Relaxed structures: CdO

In CdO, a fraction x of the Cd atoms was replaced by Zn. Every composition used one cell of 8 atoms with 4 of these sites, and the atoms and the lattice relaxed.

CdO (Fm-3m), relaxed in PBEsol+D3(BJ) (VASP):
{"group": "Fm-3m", "cell": {"a": 4.671}, "sites": [["Cd", "4a", 0, 0, 0], ["O", "4b", 0, 0, 0.5]]}

ZnCd3O4 (Pm-3m), unstable to distortion according to a learned potential, relaxed in r2SCAN (our DFT code):
{"group": "Pm-3m", "cell": {"a": 4.621}, "sites": [["Cd", "3c", 0, 0.5, 0.5], ["O", "1b", 0.5, 0.5, 0.5], ["O", "3d", 0, 0, 0.5], ["Zn", "1a", 0, 0, 0]]}

ZnCd3O4 (Pm-3m), unstable to distortion according to a learned potential, relaxed in PBEsol (our DFT code):
{"group": "Pm-3m", "cell": {"a": 4.608}, "sites": [["Cd", "3c", 0, 0.5, 0.5], ["O", "1b", 0.5, 0.5, 0.5], ["O", "3d", 0, 0, 0.5], ["Zn", "1a", 0, 0, 0]]}

ZnCdO2 (P4/mmm), relaxed in r2SCAN (our DFT code):
{"group": "P4/mmm", "cell": {"a": 3.201, "c": 4.515}, "sites": [["Cd", "1a", 0, 0, 0], ["O", "1b", 0, 0, 0.5], ["O", "1c", 0.5, 0.5, 0], ["Zn", "1d", 0.5, 0.5, 0.5]]}

ZnCdO2 (P4/mmm), relaxed in PBEsol+D3(BJ) (VASP):
{"group": "P4/mmm", "cell": {"a": 3.182, "c": 4.487}, "sites": [["Cd", "1a", 0, 0, 0], ["O", "1b", 0, 0, 0.5], ["O", "1c", 0.5, 0.5, 0], ["Zn", "1d", 0.5, 0.5, 0.5]]}

Zn3CdO4 (Pm-3m), unstable to distortion according to a learned potential, relaxed in r2SCAN (our DFT code):
{"group": "Pm-3m", "cell": {"a": 4.408}, "sites": [["Cd", "1a", 0, 0, 0], ["O", "1b", 0.5, 0.5, 0.5], ["O", "3d", 0, 0, 0.5], ["Zn", "3c", 0, 0.5, 0.5]]}

Zn3CdO4 (Pm-3m), unstable to distortion according to a learned potential, relaxed in PBEsol (our DFT code):
{"group": "Pm-3m", "cell": {"a": 4.402}, "sites": [["Cd", "1a", 0, 0, 0], ["O", "1b", 0.5, 0.5, 0.5], ["O", "3d", 0, 0, 0.5], ["Zn", "3c", 0, 0.5, 0.5]]}
